Relaxed structures from a DFT study of Cr on Si's site in GeSi (F-43m)

They can include metastable forms and reference structures, such as a clean host or a free molecule. Learned potentials proposed many of the starting structures, and made any amorphous part.

A periodic cell (CrGe27Si26, charge +2), relaxed in r2SCAN:
54
Lattice="-8.3202 0 8.3202 0 8.3202 8.3202 -8.3202 8.3202 0" pbc="T T T"
Ge -5.57 8.227 2.743
Ge -2.772 0.007 2.769
Ge -5.54 2.777 2.779
Ge -0.067 2.821 2.812
Si -4.157 4.158 4.16
Si -6.96 6.916 4.173
Si -9.718 9.682 4.18
Ge -5.525 5.569 5.541
Ge -5.549 0.003 5.55
Ge -8.326 2.767 5.559
Ge -2.765 2.801 5.561
Ge -8.315 8.325 5.561
Ge -2.759 8.308 5.557
Si -6.947 4.183 6.907
Si -9.709 6.935 6.925
Si -4.155 6.936 6.944
Si -12.464 9.679 6.929
Si -6.93 9.71 6.937
Si -9.696 12.498 6.949
Ge -11.078 2.767 8.313
Ge -5.521 2.811 8.26
Ge -8.32 5.566 8.312
Ge -11.07 8.325 8.322
Ge -5.543 8.336 8.321
Ge -8.314 11.113 8.326
Ge -11.073 13.9 8.336
Ge -16.483 8.405 8.485
Si -9.726 4.184 9.686
Si -12.457 6.915 9.678
Si -6.939 6.945 9.7
Si -9.702 9.712 9.71
Si -4.152 9.707 9.707
Si -12.474 12.499 9.72
Si -6.922 12.477 9.715
Si -9.673 15.269 9.725
Cr -15.14 9.874 9.838
Ge -11.089 5.566 11.116
Ge -5.562 5.569 11.082
Ge -8.313 8.341 11.096
Ge -11.108 11.096 11.09
Ge -8.332 13.857 11.096
Si -9.689 6.939 12.483
Si -12.488 9.69 12.474
Si -6.927 9.706 12.49
Si -15.243 12.503 12.498
Si -9.714 12.458 12.483
Si -12.48 15.236 12.478
Ge -13.867 11.097 13.858
Ge -16.627 13.902 13.895
Ge -11.092 13.866 13.864
Si -12.471 12.46 15.247
Si -9.662 9.668 15.296
Si -15.237 15.27 15.293
Ge -13.858 13.857 16.63

A periodic cell (CrGe27Si26, charge +2, atomic moments summing to 2.2 μB), relaxed in r2SCAN:
54
Lattice="-8.3202 0 8.3202 0 8.3202 8.3202 -8.3202 8.3202 0" pbc="T T T"
Ge -8.306 8.31 0.015
Ge -5.543 2.787 2.774
Ge -8.322 5.541 2.782
Ge -0.089 2.839 2.868
Si -6.937 6.933 4.141
Si -4.163 4.16 4.152
Si -9.732 9.678 4.187
Ge -2.77 2.804 5.548
Ge -5.544 5.584 5.527
Ge -13.858 8.314 5.544
Ge -8.315 2.77 5.556
Ge -8.322 8.313 5.551
Si -6.931 4.169 6.909
Si -9.704 6.902 6.93
Si -4.159 6.929 6.932
Si -12.448 9.678 6.909
Si -6.938 9.685 6.929
Si -9.697 12.482 6.942
Ge -5.446 2.841 8.231
Ge -11.084 2.769 8.318
Ge -8.314 5.55 8.321
Ge -2.758 5.58 8.32
Ge -11.082 8.309 8.313
Ge -5.547 8.336 8.324
Ge -8.319 11.105 8.318
Si -9.728 4.167 9.701
Si -12.495 6.93 9.696
Si -6.929 6.915 9.708
Si -9.707 9.684 9.699
Si -4.153 9.687 9.714
Cr -15.266 9.865 9.689
Si -12.451 12.488 9.718
Si -6.931 12.463 9.705
Si -9.692 15.247 9.721
Ge -5.545 5.548 11.095
Ge -11.107 5.584 11.092
Ge -13.892 8.333 11.061
Ge -8.312 8.336 11.09
Ge -11.093 11.088 11.098
Ge -11.098 16.634 11.1
Si -9.702 6.928 12.479
Si -12.489 9.664 12.466
Si -6.922 9.687 12.486
Si -9.702 12.447 12.484
Si -15.245 12.487 12.505
Si -12.477 15.229 12.483
Ge -8.318 5.579 13.882
Ge -11.093 8.334 13.862
Ge -13.862 11.088 13.859
Ge -11.092 13.855 13.866
Si -9.698 9.664 15.259
Si -12.476 12.445 15.252
Si -15.241 15.249 15.267
Ge -13.856 13.86 16.631

A periodic cell (CrGe27Si26, charge -2, atomic moments summing to 3.1 μB), relaxed in r2SCAN:
54
Lattice="-8.3202 0 8.3202 0 8.3202 8.3202 -8.3202 8.3202 0" pbc="T T T"
Ge -5.543 2.768 2.775
Ge -8.322 5.546 2.778
Ge -11.065 8.311 2.768
Ge -5.571 8.317 2.752
Si -6.896 6.935 4.144
Si -9.675 9.735 4.133
Si -4.156 4.173 4.16
Ge -5.559 5.557 5.531
Ge -8.312 8.31 5.523
Ge -11.094 11.074 5.544
Ge -8.312 2.761 5.582
Ge -13.87 8.309 5.572
Si -6.906 4.182 6.932
Si -9.706 6.942 6.931
Si -4.146 6.937 6.917
Si -6.931 9.709 6.92
Si -9.708 12.487 6.93
Si -12.507 9.735 6.961
Ge -11.052 2.76 8.324
Ge -5.556 2.84 8.339
Ge -13.855 5.546 8.314
Ge -8.319 5.543 8.317
Ge -11.116 8.31 8.325
Ge -5.536 8.319 8.313
Ge -8.32 11.088 8.319
Ge -11.081 13.872 8.329
Ge -8.311 16.611 8.32
Si -9.7 4.179 9.732
Si -12.494 6.937 9.744
Si -6.93 6.939 9.707
Cr -15.271 9.743 9.683
Si -9.719 9.708 9.707
Si -4.142 9.709 9.708
Si -12.473 12.504 9.69
Si -6.93 12.485 9.705
Si -9.695 15.247 9.672
Ge -8.292 2.836 11.086
Ge -11.105 5.555 11.078
Ge -8.324 8.319 11.1
Ge -11.122 11.083 11.095
Ge -13.859 13.868 11.1
Si -9.719 6.936 12.491
Si -12.504 9.653 12.456
Si -6.929 9.707 12.495
Si -15.266 12.503 12.487
Si -9.699 12.456 12.482
Si -12.47 15.265 12.487
Ge -13.862 11.083 13.838
Ge -11.095 8.353 13.862
Ge -11.088 13.849 13.868
Ge -16.629 13.87 13.876
Si -9.682 9.653 15.272
Si -12.473 12.455 15.258
Si -15.285 15.243 15.26

A periodic cell (CrGe27Si26, charge -1, atomic moments summing to 2.6 μB), relaxed in r2SCAN:
54
Lattice="-8.3202 0 8.3202 0 8.3202 8.3202 -8.3202 8.3202 0" pbc="T T T"
Ge -5.547 2.777 2.771
Ge -0.016 2.769 2.773
Ge -8.31 5.58 2.771
Si -4.158 4.171 4.158
Si -6.893 6.953 4.16
Si -9.706 9.699 4.162
Ge -5.554 5.551 5.542
Ge -8.312 8.307 5.546
Ge -2.772 8.319 5.548
Ge -11.091 11.093 5.546
Si -6.916 4.156 6.923
Si -9.697 6.925 6.94
Si -4.157 6.933 6.93
Si -12.474 9.699 6.931
Si -6.932 9.711 6.933
Si -9.703 12.489 6.934
Ge -5.542 2.773 8.298
Ge -8.315 5.519 8.32
Ge -13.868 5.58 8.325
Ge -11.09 8.308 8.325
Ge -5.547 8.314 8.321
Ge -8.314 11.098 8.323
Ge -11.085 13.874 8.329
Si -9.711 4.154 9.718
Si -6.932 6.922 9.706
Si -12.479 6.954 9.743
Cr -15.24 9.673 9.711
Si -9.704 9.711 9.706
Si -4.159 9.712 9.705
Si -12.477 12.469 9.693
Si -6.93 12.502 9.707
Si -9.698 15.282 9.683
Ge -11.094 5.551 11.082
Ge -8.317 8.313 11.091
Ge -11.092 11.09 11.098
Ge -13.868 13.841 11.091
Ge -11.096 16.632 11.091
Ge -13.809 8.347 11.153
Si -9.708 6.934 12.482
Si -12.447 9.693 12.509
Si -6.932 9.711 12.479
Si -15.266 12.468 12.481
Si -9.695 12.494 12.468
Si -12.485 15.244 12.474
Ge -13.858 11.088 13.864
Ge -8.323 11.093 13.865
Ge -16.629 13.873 13.87
Ge -11.091 13.861 13.867
Ge -13.867 16.632 13.863
Si -9.734 9.7 15.221
Si -12.49 12.493 15.262
Si -15.277 15.28 15.257
Ge -8.363 8.371 16.59
Ge -11.091 11.092 16.631

A periodic cell (CrGe27Si26, charge -1, atomic moments summing to 3.7 μB), relaxed in r2SCAN:
54
Lattice="-8.3202 0 8.3202 0 8.3202 8.3202 -8.3202 8.3202 0" pbc="T T T"
Si -4.167 4.157 4.15
Si -6.901 6.935 4.128
Si -9.687 9.695 4.145
Ge -2.772 2.775 5.544
Ge -5.551 5.571 5.515
Ge -8.308 8.299 5.532
Ge -8.319 2.748 5.57
Ge -8.316 13.888 5.574
Si -6.927 4.185 6.904
Si -9.711 6.929 6.929
Si -4.143 6.928 6.915
Si -12.492 9.695 6.948
Si -6.929 9.694 6.923
Si -9.697 12.474 6.941
Ge -11.062 2.746 8.317
Ge -5.476 2.91 8.252
Ge -8.322 5.546 8.318
Ge -11.109 8.3 8.332
Ge -5.537 8.308 8.313
Ge -8.316 11.072 8.322
Ge -11.063 13.889 8.323
Ge -16.592 8.334 8.358
Si -9.726 4.179 9.713
Si -12.513 6.937 9.738
Si -6.93 6.927 9.708
Si -9.715 9.695 9.709
Si -4.146 9.694 9.704
Cr -15.258 9.885 9.688
Si -12.449 12.505 9.707
Si -6.931 12.469 9.705
Si -9.675 15.251 9.678
Ge -13.921 8.35 11.044
Ge -11.121 5.569 11.085
Ge -8.325 8.308 11.101
Ge -11.114 11.069 11.099
Ge -5.546 11.073 11.088
Ge -13.859 13.869 11.1
Ge -8.321 13.855 11.099
Ge -11.073 16.621 11.083
Ge -8.372 2.901 11.162
Si -9.722 6.927 12.494
Si -12.509 9.642 12.452
Si -6.931 9.694 12.489
Si -9.702 12.448 12.482
Si -15.253 12.505 12.512
Si -12.468 15.25 12.489
Ge -13.859 11.07 13.847
Ge -11.094 8.355 13.863
Ge -11.09 13.839 13.869
Ge -13.874 16.621 13.883
Si -9.675 9.639 15.278
Si -12.474 12.446 15.258
Si -15.28 15.249 15.279
Ge -13.859 13.855 16.635

A periodic cell (CrGe27Si26, charge +1, atomic moments summing to 3.9 μB), relaxed in r2SCAN:
54
Lattice="-8.3202 0 8.3202 0 8.3202 8.3202 -8.3202 8.3202 0" pbc="T T T"
Ge -2.772 2.77 0.009
Ge -5.543 5.558 0.02
Ge -0.04 2.81 2.813
Ge -8.314 5.554 2.786
Ge -5.499 8.287 2.88
Si -4.157 4.161 4.15
Si -6.925 6.931 4.172
Si -9.692 9.672 4.166
Ge -2.745 2.801 5.536
Ge -5.532 5.574 5.533
Ge -11.103 5.541 5.565
Ge -8.312 8.312 5.573
Ge -2.76 8.328 5.575
Ge -5.535 11.084 5.574
Si -6.991 4.213 6.875
Si -9.725 6.939 6.943
Si -4.152 6.935 6.946
Si -12.466 9.684 6.915
Si -6.927 9.699 6.952
Si -9.68 12.478 6.951
Ge -5.433 2.988 8.111
Ge -8.328 0.046 8.313
Ge -8.338 5.564 8.334
Ge -5.546 8.314 8.34
Ge -8.307 11.09 8.343
Ge -11.065 13.892 8.324
Ge -11.098 8.327 8.35
Si -9.707 4.152 9.71
Si -12.487 6.939 9.732
Si -6.934 6.924 9.719
Si -9.702 9.708 9.721
Si -4.151 9.699 9.713
Cr -15.079 9.796 9.665
Si -12.47 12.485 9.745
Si -6.929 12.485 9.72
Si -9.67 15.28 9.722
Ge -11.094 5.566 11.102
Ge -8.32 8.318 11.105
Ge -11.095 11.074 11.115
Ge -5.544 11.089 11.093
Ge -13.877 13.869 11.115
Ge -11.096 16.632 11.101
Si -9.7 6.931 12.496
Si -12.463 9.681 12.517
Si -6.934 9.712 12.481
Si -15.24 12.46 12.503
Si -9.72 12.492 12.477
Si -12.476 15.247 12.491
Ge -8.344 11.088 13.849
Ge -5.557 8.317 13.859
Ge -16.628 13.888 13.891
Si -9.703 9.7 15.261
Si -12.483 12.475 15.277
Si -15.244 15.272 15.284

A periodic cell (CrGe27Si26, charge +1, atomic moments summing to 2.7 μB), relaxed in r2SCAN:
54
Lattice="-8.3202 0 8.3202 0 8.3202 8.3202 -8.3202 8.3202 0" pbc="T T T"
Ge -2.768 2.763 0.007
Ge -5.544 2.772 2.776
Ge -8.315 5.542 2.788
Ge -0.108 2.849 2.9
Si -6.933 6.952 4.143
Si -4.165 4.164 4.153
Si -9.731 9.666 4.203
Ge -5.536 5.588 5.525
Ge -8.31 2.764 5.554
Ge -2.766 2.813 5.554
Ge -11.083 5.532 5.557
Ge -8.31 8.31 5.569
Ge -5.535 11.085 5.558
Si -6.924 4.174 6.909
Si -9.694 6.909 6.943
Si -4.148 6.936 6.935
Si -12.436 9.666 6.91
Si -6.925 9.7 6.944
Si -9.685 12.482 6.956
Ge -5.419 2.851 8.212
Ge -13.854 5.541 8.325
Ge -8.304 5.541 8.333
Ge -2.741 5.586 8.324
Ge -11.068 8.309 8.328
Ge -5.538 8.32 8.329
Ge -8.305 11.092 8.334
Ge -16.603 8.346 8.361
Si -9.729 4.172 9.71
Si -6.924 6.926 9.716
Si -12.494 6.951 9.703
Si -9.694 9.699 9.714
Si -4.154 9.699 9.717
Cr -15.256 9.926 9.702
Si -12.441 12.491 9.723
Si -6.925 12.48 9.715
Si -9.681 15.266 9.73
Ge -11.112 5.588 11.103
Ge -8.309 8.32 11.102
Ge -13.901 8.361 11.056
Ge -11.079 11.085 11.105
Ge -13.864 13.862 11.098
Ge -11.102 16.63 11.105
Si -9.703 6.937 12.492
Si -12.484 9.688 12.474
Si -6.922 9.699 12.487
Si -15.242 12.491 12.52
Si -9.696 12.466 12.492
Si -12.473 15.229 12.49
Ge -8.316 5.586 13.901
Ge -11.088 8.338 13.872
Ge -13.857 16.631 13.863
Si -9.692 9.687 15.269
Si -12.47 12.466 15.262
Si -15.234 15.266 15.283

A periodic cell (CrGe64Si63, charge -2, atomic moments summing to 3.1 μB), relaxed in r2SCAN:
128
Lattice="-11.0936 0 11.0936 0 11.0936 11.0936 -11.0936 11.0936 0" pbc="T T T"
Ge -11.094 8.332 2.774
Ge -13.835 11.089 2.762
Ge -8.309 11.065 2.796
Si -12.442 12.509 4.123
Si -4.157 4.162 4.158
Si -6.935 6.935 4.159
Si -9.67 9.692 4.162
Ge -5.549 5.542 5.545
Ge -11.085 11.087 5.519
Ge -13.856 13.854 5.535
Ge -11.094 5.544 5.555
Ge -8.331 8.307 5.553
Ge -16.634 11.09 5.553
Si -6.936 4.163 6.937
Si -9.699 6.936 6.934
Si -4.162 6.937 6.932
Si -12.475 9.716 6.923
Si -6.934 9.708 6.923
Si -15.254 12.492 6.934
Si -9.707 12.48 6.915
Si -12.48 15.254 6.931
Ge -13.863 5.54 8.325
Ge -8.333 5.556 8.306
Ge -11.095 8.318 8.313
Ge -5.55 8.327 8.321
Ge -13.874 11.09 8.316
Ge -8.324 11.095 8.312
Ge -16.653 13.855 8.332
Ge -11.091 13.858 8.315
Ge -13.869 16.633 8.319
Ge -11.085 19.396 8.31
Ge -11.092 2.763 8.353
Ge -19.427 11.088 8.35
Si -9.684 4.177 9.703
Si -12.478 6.937 9.711
Si -6.932 6.93 9.702
Si -15.268 9.717 9.715
Si -9.705 9.705 9.703
Si -4.152 9.709 9.705
Si -18.067 12.509 9.744
Si -12.484 12.479 9.704
Si -6.928 12.479 9.702
Si -15.257 15.253 9.709
Si -9.709 15.253 9.702
Si -12.483 18.025 9.706
Ge -13.832 2.762 11.096
Ge -8.347 2.833 11.122
Ge -16.632 5.544 11.094
Ge -11.096 5.539 11.091
Ge -19.415 8.333 11.094
Ge -13.876 8.32 11.092
Ge -8.321 8.314 11.094
Ge -16.673 11.089 11.105
Ge -11.094 11.09 11.093
Ge -5.54 11.095 11.097
Ge -0.025 11.051 11.062
Ge -13.874 13.857 11.097
Ge -8.318 13.864 11.092
Ge -16.629 16.647 11.102
Ge -11.091 16.639 11.097
Ge -13.876 19.399 11.103
Si -12.482 20.783 12.44
Si -12.478 4.173 12.505
Si -15.254 6.936 12.489
Si -9.707 6.925 12.48
Si -18.033 9.697 12.521
Si -12.485 9.705 12.483
Si -6.929 9.704 12.478
Cr -20.809 12.448 12.467
Si -15.274 12.48 12.481
Si -9.706 12.48 12.481
Si -4.141 12.48 12.479
Si -18.024 15.272 12.46
Si -12.485 15.252 12.479
Si -6.929 15.251 12.482
Si -15.258 18.027 12.473
Si -9.707 18.037 12.48
Ge -11.058 2.83 13.847
Ge -13.879 5.554 13.855
Ge -16.636 8.31 13.856
Ge -11.094 8.314 13.867
Ge -13.876 11.095 13.864
Ge -8.319 11.089 13.868
Ge -16.673 13.858 13.867
Ge -11.096 13.864 13.87
Ge -5.54 13.858 13.865
Ge -19.409 16.636 13.873
Ge -13.875 16.638 13.868
Ge -8.324 16.637 13.863
Ge -16.631 19.413 13.871
Si -15.265 15.24 15.245
Si -12.474 18.025 15.248
Si -15.24 20.811 15.247
Si -12.485 6.93 15.256
Si -15.265 9.708 15.254
Si -9.709 9.704 15.258
Si -18.033 12.436 15.251
Si -12.486 12.478 15.259
Si -6.93 12.479 15.257
Si -20.82 15.274 15.261
Si -9.705 15.252 15.259
Si -18.027 18.031 15.254
Ge -13.866 8.327 16.638
Ge -16.636 11.108 16.645
Ge -11.091 11.094 16.647
Ge -19.414 13.859 16.612
Ge -13.874 13.865 16.649
Ge -8.322 13.858 16.647
Ge -16.641 16.634 16.64
Ge -19.411 19.413 16.65
Ge -13.865 19.409 16.639
Ge -22.179 16.648 16.653
Si -12.483 9.708 18.036
Si -15.257 12.463 18.024
Si -9.708 12.48 18.045
Si -18.035 15.241 18.018
Si -12.471 15.239 18.039
Si -20.809 18.026 18.023
Si -15.252 18.023 18.03
Si -18.034 20.811 18.04
Ge -13.877 11.109 19.404
Ge -16.631 13.865 19.408
Ge -19.413 16.639 19.407
Ge -16.643 19.41 19.416
Si -12.478 12.433 20.801
Si -15.24 15.239 20.812
Si -18.033 18.025 20.808
Si -20.841 20.78 20.796

A periodic cell (CrGe64Si63, charge -1, atomic moments summing to 2.6 μB), relaxed in r2SCAN:
128
Lattice="-11.0936 0 11.0936 0 11.0936 11.0936 -11.0936 11.0936 0" pbc="T T T"
Ge -2.773 5.54 2.765
Ge -11.083 8.355 2.766
Ge -13.862 11.09 2.772
Ge -8.231 11.099 2.869
Si -4.159 4.157 4.159
Si -6.933 6.936 4.16
Si -9.669 9.712 4.171
Si -12.47 12.482 4.153
Ge -5.548 5.544 5.545
Ge -11.092 5.555 5.544
Ge -13.864 8.319 5.545
Ge -2.769 8.315 5.544
Ge -16.639 11.093 5.548
Ge -11.085 11.086 5.541
Ge -13.863 13.86 5.547
Ge -11.086 16.633 5.547
Ge -8.322 8.31 5.558
Ge -5.518 11.093 5.575
Si -6.934 4.158 6.934
Si -9.699 6.93 6.938
Si -4.159 6.931 6.934
Si -12.476 9.708 6.933
Si -6.931 9.707 6.935
Si -15.252 12.481 6.934
Si -9.704 12.48 6.93
Si -12.478 15.251 6.935
Ge -13.866 5.544 8.321
Ge -8.329 5.542 8.318
Ge -16.642 8.319 8.323
Ge -11.093 8.312 8.319
Ge -5.55 8.315 8.323
Ge -19.415 11.089 8.324
Ge -13.866 11.092 8.321
Ge -8.323 11.09 8.322
Ge -2.802 11.093 8.291
Ge -16.64 13.861 8.323
Ge -11.089 13.862 8.322
Ge -13.863 16.639 8.323
Si -9.695 4.15 9.706
Si -12.475 6.927 9.712
Si -6.935 6.923 9.707
Si -15.255 9.709 9.712
Si -9.707 9.7 9.708
Si -4.16 9.707 9.705
Si -18.035 12.483 9.716
Si -12.479 12.482 9.708
Si -6.931 12.478 9.707
Si -15.251 15.251 9.709
Si -9.705 15.256 9.708
Si -12.477 18.029 9.71
Ge -8.34 2.761 11.096
Ge -11.093 5.528 11.093
Ge -16.642 5.555 11.094
Ge -13.868 8.313 11.093
Ge -8.322 8.31 11.096
Ge -19.421 8.355 11.103
Ge -16.648 11.088 11.102
Ge -11.092 11.09 11.094
Ge -5.546 11.09 11.097
Ge -13.866 13.862 11.098
Ge -8.318 13.866 11.095
Ge -16.639 16.633 11.101
Ge -11.088 16.642 11.1
Ge -13.867 19.412 11.099
Si -12.476 4.146 12.491
Si -15.248 6.93 12.488
Si -9.706 6.919 12.48
Si -18.019 9.715 12.519
Si -12.478 9.7 12.48
Si -6.933 9.7 12.481
Cr -20.783 12.364 12.492
Si -15.258 12.48 12.483
Si -9.705 12.479 12.481
Si -4.155 12.48 12.478
Si -18.036 15.235 12.468
Si -12.479 15.256 12.481
Si -6.933 15.258 12.481
Si -15.255 18.026 12.475
Si -9.706 18.045 12.48
Si -12.477 20.823 12.45
Ge -22.179 13.85 13.849
Ge -16.63 8.312 13.865
Ge -11.091 8.31 13.865
Ge -13.864 11.091 13.864
Ge -8.319 11.089 13.868
Ge -16.644 13.862 13.873
Ge -11.092 13.866 13.868
Ge -5.546 13.863 13.864
Ge -19.415 16.62 13.867
Ge -13.864 16.647 13.867
Ge -8.323 16.644 13.863
Ge -16.638 19.406 13.87
Si -20.813 15.235 15.247
Si -15.251 15.255 15.25
Si -18.032 18.018 15.249
Si -12.468 18.044 15.242
Si -12.479 6.923 15.252
Si -15.251 9.707 15.256
Si -9.706 9.7 15.254
Si -17.973 12.466 15.309
Si -12.48 12.478 15.255
Si -6.933 12.482 15.254
Si -9.706 15.258 15.254
Si -15.253 20.801 15.252
Ge -11.09 11.089 16.641
Ge -19.407 13.862 16.638
Ge -13.869 13.865 16.642
Ge -8.323 13.863 16.641
Ge -16.64 16.638 16.641
Ge -19.411 19.406 16.642
Si -12.482 9.707 18.027
Si -15.253 12.476 18.027
Si -9.709 12.48 18.031
Si -18.03 15.255 18.03
Si -12.477 15.257 18.021
Si -20.805 18.025 18.024
Si -15.253 18.027 18.027
Si -18.028 20.801 18.027
Ge -16.638 13.865 19.412
Ge -11.101 13.866 19.414
Ge -19.413 16.647 19.417
Ge -22.182 19.41 19.411
Si -12.536 12.473 20.744
Si -15.258 15.257 20.804
Si -18.039 18.045 20.812
Si -20.831 20.82 20.8
Ge -11.169 11.135 22.107
Ge -13.866 13.866 22.179

A periodic cell (CrGe64Si63, atomic moments summing to 2.1 μB), relaxed in r2SCAN:
128
Lattice="-11.0936 0 11.0936 0 11.0936 11.0936 -11.0936 11.0936 0" pbc="T T T"
Ge -2.773 2.775 0.003
Ge -5.546 5.545 0
Ge -8.322 8.319 0.002
Ge -5.55 2.773 2.775
Ge -0.028 2.802 2.803
Ge -8.32 5.545 2.774
Ge -2.782 5.555 2.774
Ge -11.093 8.32 2.772
Ge -5.543 8.319 2.777
Ge -13.863 11.093 2.775
Ge -8.298 11.071 2.798
Si -4.159 4.158 4.159
Si -6.931 6.931 4.161
Si -9.707 9.7 4.166
Si -12.489 12.485 4.168
Ge -8.319 2.773 5.545
Ge -11.094 5.545 5.548
Ge -5.545 5.544 5.549
Ge -13.865 8.319 5.547
Ge -2.77 8.317 5.547
Ge -11.096 11.095 5.544
Ge -8.324 13.868 5.548
Ge -2.781 2.775 5.556
Ge 0.001 5.555 5.556
Ge -8.315 8.319 5.551
Ge -5.543 11.093 5.551
Si -6.935 4.159 6.934
Si -9.709 6.937 6.93
Si -4.159 6.932 6.934
Si -12.478 9.706 6.932
Si -6.931 9.707 6.938
Si -15.253 12.473 6.934
Si -9.712 12.481 6.933
Si -12.479 15.253 6.934
Ge -11.09 2.775 8.321
Ge -5.538 2.775 8.312
Ge -13.866 5.544 8.321
Ge -8.32 5.556 8.312
Ge -16.64 8.319 8.322
Ge -11.093 8.321 8.321
Ge -5.546 8.316 8.324
Ge -0.002 8.317 8.316
Ge -19.412 11.095 8.325
Ge -13.866 11.091 8.322
Ge -8.323 11.096 8.319
Ge -2.776 11.094 8.318
Ge -11.095 13.868 8.323
Ge -5.547 13.867 8.321
Ge -13.867 16.639 8.322
Ge -8.318 16.64 8.321
Si -9.703 4.168 9.7
Si -12.481 6.933 9.707
Si -6.937 6.932 9.711
Si -15.255 9.707 9.709
Si -9.705 9.706 9.707
Si -4.162 9.709 9.708
Si -18.019 12.486 9.699
Si -12.479 12.477 9.708
Si -6.932 12.477 9.707
Si -15.254 15.252 9.709
Si -9.704 15.253 9.707
Si -12.479 18.026 9.708
Ge -8.291 2.802 11.066
Ge -11.095 5.544 11.092
Ge -5.538 5.555 11.095
Ge -13.867 8.321 11.094
Ge -8.323 8.32 11.098
Ge -2.778 8.317 11.092
Ge -16.644 11.095 11.092
Ge -11.092 11.091 11.096
Ge -5.545 11.097 11.098
Ge -0.023 11.069 11.071
Ge -13.864 13.868 11.093
Ge -8.319 13.864 11.094
Ge -11.095 16.637 11.093
Si -12.488 4.168 12.484
Si -15.257 6.937 12.477
Si -9.707 6.926 12.48
Si -18.022 9.702 12.48
Si -12.48 9.706 12.482
Si -6.932 9.707 12.48
Cr -20.801 12.488 12.479
Si -15.255 12.482 12.475
Si -9.706 12.479 12.481
Si -4.157 12.482 12.486
Si -18.018 15.261 12.477
Si -12.48 15.253 12.483
Si -6.934 15.253 12.48
Si -15.25 18.03 12.485
Si -9.708 18.023 12.48
Si -12.485 20.793 12.48
Ge -11.089 8.319 13.864
Ge -5.547 8.32 13.869
Ge -13.869 11.096 13.864
Ge -8.32 11.092 13.868
Ge -16.64 13.868 13.864
Ge -11.094 13.865 13.869
Ge -19.412 16.637 13.868
Ge -13.866 16.641 13.87
Si -12.476 6.933 15.25
Si -15.25 9.707 15.255
Si -9.707 9.707 15.255
Si -18.021 12.484 15.26
Si -12.481 12.477 15.254
Si -6.932 12.477 15.255
Si -20.803 15.262 15.262
Si -15.254 15.252 15.253
Si -9.707 15.253 15.254
Si -18.026 18.025 15.255
Si -12.477 18.027 15.254
Si -15.251 20.799 15.254
Ge -8.318 8.322 16.64
Ge -11.09 11.098 16.643
Ge -13.867 13.867 16.64
Ge -16.639 16.639 16.642
Ge -16.64 22.182 16.642
Si -12.479 9.709 18.025
Si -15.253 12.483 18.027
Si -9.702 12.482 18.03
Si -18.027 15.252 18.026
Si -12.48 15.25 18.029
Si -20.794 18.03 18.03
Si -15.252 18.026 18.028
Si -18.027 20.799 18.031
Si -12.484 12.483 20.796
Si -15.253 15.251 20.801
Si -18.027 18.027 20.803
Si -20.8 20.793 20.796
